Relaxed structures: Cu2O

One point defect at a time was put into Cu2O: O vacancy; Cu vacancy. The perfect cell has 48 atoms. Its lattice was held, and the atoms relaxed.

Cu2O (Pn-3m), relaxed in revPBE (SIESTA):
{"group": "Pn-3m", "origin": 2, "cell": {"a": 4.35}, "sites": [["Cu", "4b", 0, 0, 0], ["O", "2a", 0.25, 0.25, 0.25]]}

A neutral O vacancy in Cu2O (Pn-3m), 48-atom cell, relaxed in PBE (VASP):
{"group": "P-43m", "cell": {"a": 8.617}, "sites": [["Cu", "4e", 0.103, 0.103, 0.103], ["Cu", "4e", 0.3751, 0.3751, 0.6249], ["Cu", "12i", 0.1217, 0.3697, 0.3697], ["Cu", "12i", 0.1234, 0.1234, 0.6284], ["O", "1b", 0.5, 0.5, 0.5], ["O", "3c", 0, 0.5, 0.5], ["O", "3d", 0, 0, 0.5], ["O", "4e", 0.2374, 0.2374, 0.2374], ["O", "4e", 0.2502, 0.2502, 0.7498]]}

A neutral O vacancy in Cu2O (Pn-3m), 48-atom cell, relaxed in revPBE (SIESTA):
{"group": "P-43m", "cell": {"a": 8.7}, "sites": [["Cu", "4e", 0.1033, 0.1033, 0.1033], ["Cu", "4e", 0.3749, 0.3749, 0.6251], ["Cu", "12i", 0.1223, 0.3699, 0.3699], ["Cu", "12i", 0.1227, 0.1227, 0.6297], ["O", "1b", 0.5, 0.5, 0.5], ["O", "3c", 0, 0.5, 0.5], ["O", "3d", 0, 0, 0.5], ["O", "4e", 0.237, 0.237, 0.237], ["O", "4e", 0.25, 0.25, 0.75]]}

A neutral Cu vacancy in Cu2O (Pn-3m), 48-atom cell, relaxed in PBE (VASP):
{"group": "R-3m", "cell": {"a": 12.186, "c": 14.925}, "sites": [["Cu", "3a", 0, 0, 0], ["Cu", "9d", 0, 0.5, 0.5], ["Cu", "9e", 0, 0.5, 0], ["Cu", "18f", 0, 0.2523, 0], ["Cu", "18g", 0, 0.2532, 0.5], ["Cu", "18h", 0.0808, 0.1617, 0.667], ["Cu", "18h", 0.0833, 0.1667, 0.1666], ["O", "6c", 0, 0, 0.1245], ["O", "6c", 0, 0, 0.3782], ["O", "18h", 0.0004, 0.5002, 0.1255], ["O", "18h", 0.0026, 0.5013, 0.3743]]}

A neutral Cu vacancy in Cu2O (Pn-3m), 48-atom cell, relaxed in revPBE (SIESTA):
{"group": "R-3m", "cell": {"a": 12.303, "c": 15.069}, "sites": [["Cu", "3a", 0, 0, 0], ["Cu", "9d", 0, 0.5, 0.5], ["Cu", "9e", 0, 0.5, 0], ["Cu", "18f", 0, 0.2538, 0], ["Cu", "18g", 0, 0.2538, 0.5], ["Cu", "18h", 0.0794, 0.1588, 0.6667], ["Cu", "18h", 0.0833, 0.1665, 0.1669], ["O", "6c", 0, 0, 0.1243], ["O", "6c", 0, 0, 0.3853], ["O", "18h", 0.0003, 0.5001, 0.1256], ["O", "18h", 0.0046, 0.5023, 0.374]]}
